Relaxed structures: ZrSnSSe3

A uniaxial stress strained a sheet of ZrSnSSe3 in its plane, at right angles to a shortest lattice vector. Positive strain is tensile. The atoms and the rest of the lattice relaxed, so that the only stress is the imposed one.

A sheet of ZrSnSSe3, relaxed in LDA (GPAW):
6
Lattice="0 3.654 0 -6.5708 0 0 0 0 16.2494" pbc="T T F"
Se -4.546 0 6.552
Se -0.939 1.827 6.6
Sn -3.203 1.827 7.936
Zr -6.553 0 8.412
S -5.452 1.827 9.629
Se -2.305 0 9.677

A sheet of ZrSnSSe3, -1% uniaxial strain in its plane, at right angles to a shortest lattice vector, relaxed in r2SCAN (VASP) (doubtful):
6
Lattice="0 3.7775 0 -6.6387 0 0 0 0 16.2494" pbc="T T F"
Se -4.464 0 6.57
Se -0.996 1.889 6.591
Sn -3.243 1.889 8.009
Zr -6.626 0 8.325
S -5.574 1.889 9.602
Se -2.333 0 9.709

A sheet of ZrSnSSe3, -1% uniaxial strain in its plane, at right angles to a shortest lattice vector, relaxed in PBEsol (VASP):
6
Lattice="0 3.6972 0 -6.5695 0 0 0 0 16.2494" pbc="T T F"
Se -4.527 0 6.529
Se -0.951 1.849 6.581
Sn -3.216 1.849 7.963
Zr -6.546 0 8.388
S -5.46 1.849 9.64
Se -2.293 0 9.706

A sheet of ZrSnSSe3, -1% uniaxial strain in its plane, at right angles to a shortest lattice vector, relaxed in LDA (GPAW):
6
Lattice="0 3.6616 0 -6.5049 0 0 0 0 16.2494" pbc="T T F"
Se -4.498 0 6.54
Se -0.926 1.831 6.597
Sn -3.179 1.831 7.942
Zr -6.486 0 8.408
S -5.394 1.831 9.633
Se -2.284 0 9.686

A sheet of ZrSnSSe3, +1% uniaxial strain in its plane, at right angles to a shortest lattice vector, relaxed in r2SCAN (VASP) (doubtful):
6
Lattice="0 3.7611 0 -6.7728 0 0 0 0 16.2494" pbc="T T F"
Se -4.582 0 6.609
Se -0.966 1.881 6.57
Sn -3.198 1.881 7.904
Zr -6.746 0 8.39
Se -2.415 0 9.655
S -5.799 1.881 9.677

A sheet of ZrSnSSe3, +1% uniaxial strain in its plane, at right angles to a shortest lattice vector, relaxed in PBEsol (VASP):
6
Lattice="0 3.6832 0 -6.7023 0 0 0 0 16.2494" pbc="T T F"
Se -4.624 0 6.554
Se -0.974 1.842 6.586
Sn -3.258 1.842 7.946
Zr -6.681 0 8.398
S -5.583 1.842 9.635
Se -2.338 0 9.687

A sheet of ZrSnSSe3, +1% uniaxial strain in its plane, at right angles to a shortest lattice vector, relaxed in LDA (GPAW):
6
Lattice="0 3.6475 0 -6.6363 0 0 0 0 16.2494" pbc="T T F"
Se -4.594 0 6.565
Se -0.951 1.824 6.603
Sn -3.224 1.824 7.928
Zr -6.62 0 8.416
S -5.513 1.824 9.626
Se -2.326 0 9.667

A sheet of ZrSnSSe3, +2% uniaxial strain in its plane, at right angles to a shortest lattice vector, relaxed in r2SCAN (VASP):
6
Lattice="0 3.7561 0 -6.8399 0 0 0 0 16.2494" pbc="T T F"
Se -4.627 0 6.63
Se -0.966 1.878 6.56
Sn -3.196 1.878 7.882
Zr -6.812 0 8.396
Se -2.436 0 9.64
S -5.902 1.878 9.697

A sheet of ZrSnSSe3, +2% uniaxial strain in its plane, at right angles to a shortest lattice vector, relaxed in PBEsol (VASP):
6
Lattice="0 3.6775 0 -6.7686 0 0 0 0 16.2494" pbc="T T F"
Se -4.67 0 6.568
Se -0.985 1.839 6.587
Sn -3.276 1.839 7.936
Zr -6.748 0 8.402
S -5.652 1.839 9.635
Se -2.36 0 9.677

A sheet of ZrSnSSe3, +2% uniaxial strain in its plane, at right angles to a shortest lattice vector, relaxed in LDA (GPAW):
6
Lattice="0 3.6417 0 -6.702 0 0 0 0 16.2494" pbc="T T F"
Se -4.639 0 6.578
Se -0.963 1.821 6.604
Sn -3.245 1.821 7.922
Zr -6.687 0 8.418
S -5.577 1.821 9.624
Se -2.346 0 9.659

A sheet of ZrSnSSe3, +2% uniaxial strain in its plane, at right angles to a shortest lattice vector, other dimensions held, relaxed in r2SCAN (VASP):
6
Lattice="0 3.769 0 -6.8399 0 0 0 0 16.2494" pbc="T T F"
Se -4.627 0 6.633
Se -0.964 1.884 6.562
Sn -3.194 1.884 7.88
Zr -6.812 0 8.398
Se -2.437 0 9.637
S -5.906 1.884 9.695

A sheet of ZrSnSSe3, +2% uniaxial strain in its plane, at right angles to a shortest lattice vector, other dimensions held, relaxed in PBEsol (VASP):
6
Lattice="0 3.6903 0 -6.7686 0 0 0 0 16.2494" pbc="T T F"
Se -4.668 0 6.57
Se -0.985 1.845 6.589
Sn -3.277 1.845 7.938
Zr -6.747 0 8.401
S -5.655 1.845 9.631
Se -2.359 0 9.675

A sheet of ZrSnSSe3, +2% uniaxial strain in its plane, at right angles to a shortest lattice vector, other dimensions held, relaxed in LDA (GPAW):
6
Lattice="0 3.6552 0 -6.702 0 0 0 0 16.2494" pbc="T T F"
Se -4.639 0 6.581
Se -0.961 1.828 6.607
Sn -3.243 1.828 7.921
Zr -6.685 0 8.419
S -5.582 1.828 9.622
Se -2.347 0 9.655
